BaSn2Te3 (C2/c)

This crystal was derived from BaSn2O3 (C2/c) by replacing O by Te.

Method
The geometry is from r2SCAN (our DFT code, 500 eV cutoff) under symmetry constraints. Single-point runs followed with the hybrid HSE06 (our DFT code).

Computing times, on virtual CPUs of a shared AMD EPYC server
Method | k-points | One run
r2SCAN (our DFT code) | 4×4×3 | 67 s on 2 CPUs
TPSS (VASP) | 4×4×3 | not given
TASK (GPAW) | 4×4×3 | not given
HSE06 (our DFT code) | 2×2×2 | 82 s on 2 CPUs
DD-RSH-CAM (our DFT code) | 2×2×2 | 92 s on 2 CPUs
One run is the wall time to compute the 12-atom cell from scratch, at fixed geometry with those k-points, plus any analysis of its bands, orbitals and charges, which differs between methods. One run of DD-RSH-CAM (our DFT code) leaves out the run for its permittivity.

The cell's proportions changed by 44% as it relaxed. Spin-orbit coupling is left out of the properties listed below, though the crystal holds Te. For the thermal conductivity, force constants were fitted to randomly displaced supercells, with k-meshes of their own, for the phonons' Boltzmann equation with three-phonon, four-phonon and isotope scattering. The crystal is perfect, ordered and at its 0 K volume, and conduction and scattering by electrons are left out. With r2SCAN or PBEsol, half of about 90 measured crystals came within a fifth and nine in ten within a factor of 2, not counting the softest and most anharmonic, for which no value is given. Heat that tunnels between modes is added, by Wigner's formula. A learned potential lacks long-range dipole forces, and is typically 10 to 25% from DFT.

Structure
data_BaSn2Te3
_symmetry_space_group_name_H-M 'C2/c'
_symmetry_Int_Tables_number 15
_cell_length_a 6.759
_cell_length_b 15.306
_cell_length_c 9.878
_cell_angle_alpha 90
_cell_angle_beta 104.46
_cell_angle_gamma 90
loop_
_atom_site_label
_atom_site_fract_x
_atom_site_fract_y
_atom_site_fract_z
Te1 0 0.3963 0.25
Te2 0.1712 0.1374 0.0821
Sn1 0.048 0.7021 0.0102
Ba1 0 0.0386 0.75

Properties
Method | Band gap (eV) | Formation energy (eV/atom) | Volume per atom (Å³) | Mean lattice thermal conductivity at 300 K (W/(m K))
r2SCAN | 1.11 | −0.797 | 41.23 | 0.79
HSE06 | 1.36 | n/a | n/a | n/a

In r2SCAN the gap is indirect; the valence edge is mainly Te p; the conduction edge is mainly Sn p and Te p. PBEsol in our DFT code disagrees on the band gap, giving 0.55 eV. The machine-learned potential PET-OMat-S disagrees on the mean lattice thermal conductivity at 300 K, giving 0.51 W/(m K).

Stability
At 0 K, r2SCAN finds no imaginary vibration at the zone centre, though PBEsol in our DFT code finds a vibration that is very soft or unstable.